HfTi8 (Amm2)

The starting structure is that of Ti (P6/mmm), with 1/9 of the Ti replaced by Hf in one ordered arrangement.

PBEsol: plane-wave DFT (VASP), gave the structure
PET-MAD-S 1.6: machine-learned potential, relaxed for itself

Computing times, on virtual CPUs of a shared server
Method | k-points | One run
PBEsol (VASP) | 11×7×7 | 3 min on 4 CPUs
PET-MAD-S 1.6 | n/a | under 1 s on 1 CPU
One run is the wall time to compute the 9-atom cell from scratch, at fixed geometry with those k-points, plus any analysis of its bands, orbitals and charges, which differs between methods.

The density of states is a broadened average over interpolated bands, and can be 20% or more from the value at the Fermi level itself. The k-mesh alone can make changes of about 3% in the density of states, so its trend here is hardly resolved.

data_HfTi8
_symmetry_space_group_name_H-M 'Amm2'
_symmetry_Int_Tables_number 38
_cell_length_a 2.827
_cell_length_b 4.553
_cell_length_c 23.69
_cell_angle_alpha 90
_cell_angle_beta 90
_cell_angle_gamma 90
loop_
_atom_site_label
_atom_site_fract_x
_atom_site_fract_y
_atom_site_fract_z
Ti1 0 0 0.9993
Ti2 0.5 0 0.5544
Ti3 0.5 0 0.1081
Ti4 0 0 0.6633
Ti5 0.5 0 0.781
Ti6 0 0 0.3363
Ti7 0.5 0 0.8903
Ti8 0.5 0 0.4452
Hf1 0.5 0 0.222

Property | PBEsol | PET-MAD-S 1.6
Formation energy (eV/atom) | 0.018 | 0.014
Volume per atom (Å³) | 16.94 | 17.69
Bulk modulus (GPa) | n/a | 104
Density of states at E_F (states/eV per atom) | 0.96 | n/a

It has no band gap in PBEsol, and the states at the Fermi level are mainly Ti d. The tight-binding model GFN1-xTB has no result, as it failed a test of convergence.

At 0 K, PET-MAD-S 1.6 finds no imaginary vibration in a supercell of 72 atoms.